Monoclinic NaCu2Ag3Cl6 from first principles

NaCu2Ag3Cl6 was derived from LiAgCl2 (P-4m2) by replacing Li by Cu, then replacing 33.3% of the Cu by Na in an ordered pattern.

Method
PBEsol: plane-wave DFT (our DFT code), gave the structure
HSE06: hybrid DFT (VASP), at the PBEsol geometry
PET-OMat-S: machine-learned potential, relaxed for itself

Computing times, on virtual CPUs of a shared AMD EPYC server
Method | k-points | One run
PBEsol (our DFT code) | 5×5×4 | 94 s on 1 CPU
r2SCAN (our DFT code) | 5×5×4 | 78 s on 1 CPU
TM (VASP) | 5×5×4 | not given
B3PW91 (VASP) | 3×3×2 | not given
HSE06 (VASP) | 3×3×2 | not given
PET-OMat-S | n/a | under 1 s on 1 CPU
One run is the wall time to compute the 12-atom cell from scratch, at fixed geometry with those k-points, plus any analysis of its bands, orbitals and charges, which differs between methods.

Structure
data_NaCu2Ag3Cl6
_symmetry_space_group_name_H-M 'C2'
_symmetry_Int_Tables_number 5
_cell_length_a 13.06
_cell_length_b 5.618
_cell_length_c 8.131
_cell_angle_alpha 90
_cell_angle_beta 110.44
_cell_angle_gamma 90
loop_
_atom_site_label
_atom_site_fract_x
_atom_site_fract_y
_atom_site_fract_z
Na1 0 0.9848 0
Cu1 0.1718 0.4993 0.3368
Cl1 0.1809 0.7149 0.1056
Cl2 0.3227 0.2556 0.4379
Cl3 0.0168 0.2783 0.2675
Ag1 0.3404 0.0168 0.1856
Ag2 0 0.9853 0.5

Stability
At 0 K, PBEsol finds a vibration that is very soft or unstable.

Properties
Band gap (eV): PBEsol gives 0.66, HSE06 gives 2.40
Formation energy (eV/atom): PBEsol gives −0.636, PET-OMat-S gives −0.785
Volume per atom (Å³): PBEsol gives 23.29, PET-OMat-S gives 24.99
Bulk modulus (GPa): PET-OMat-S gives 32

In PBEsol the gap is direct in this ordered cell; the valence edge is mainly Cu d; the conduction edge is mainly Ag s and Cl s. Local-orbital LDA in the program SIESTA has no result, as its relaxation didn't settle in 14 steps.